Crystal record: InBi4Te7 (P-3m1)

The starting structure is a calculated one from the Alexandria database (agm002155133).

We optimised the atoms and lattice with plane-wave r2SCAN+D3(BJ) in our DFT code, keeping the symmetry. We then ran r2SCAN+SOC (our DFT code) on the result. For comparison we relaxed it with rVV10 (our DFT code) and the hybrid HSE06+D3(BJ) (our DFT code).

Computing times, on virtual CPUs of a shared Intel Xeon server
Method | k-points | One run
r2SCAN+D3(BJ) (our DFT code) | 8×8×1 | 1.7 min on 1 CPU
r2SCAN+D3(BJ) (VASP) | 8×8×1 | not given
rVV10 (our DFT code) | 8×8×1 | 64 s on 1 CPU
r2SCAN-L (VASP) | 8×8×1 | not given
r2SCAN+SOC (our DFT code) | 8×8×1 | 2.6 min on 2 CPUs
N12-SX (VASP) | 8×8×1 | not given
HSE06+D3(BJ) (our DFT code) | 8×8×1 | 1.8 min on 6 CPUs
One run is the wall time to compute the 12-atom cell from scratch, at fixed geometry with those k-points, plus any analysis of its bands, orbitals and charges, which differs between methods. N12-SX (VASP) takes its exact exchange from every second k-point along each axis.

HSE06+D3(BJ) (our DFT code): In tests on layered crystals, this functional made a layer's own lattice about 1% too small, and put the layers about 3% too close. HSE06+D3(BJ) tends to make a metal's bands too wide and its moments too large, so a GGA is often nearer to measurement. The density of states is a broadened average over interpolated bands, and can be 20% or more from the value at the Fermi level itself.

Trigonal, P-3m1 (No. 164), with a = 4.376 Å, c = 24.560 Å
In 1a (0, 0, 0)
Te 1b (0, 0, 1/2), 2c (0, 0, 0.2275), 2d (2/3, 1/3, 0.3465), 2d (2/3, 1/3, 0.0726)
Bi 2d (1/3, 2/3, 0.1573), 2d (1/3, 2/3, 0.4166)

At 0 K, rVV10 finds no imaginary vibration at the zone centre.

Method | Formation energy (eV/atom) | Bulk modulus (GPa) | Density of states within 0.4 eV of E_F (states/eV per atom) | Shear modulus (GPa)
r2SCAN+D3(BJ) | −0.276 | n/a | 0.21 | n/a
rVV10 | −0.226 | 35 | 0.25 | 16
r2SCAN+SOC | n/a | n/a | 0.26 | n/a
HSE06+D3(BJ) | −0.261 | 45 | 0.19 | 21

The tight-binding model GFN1-xTB disagrees on the bulk modulus, giving 75 GPa.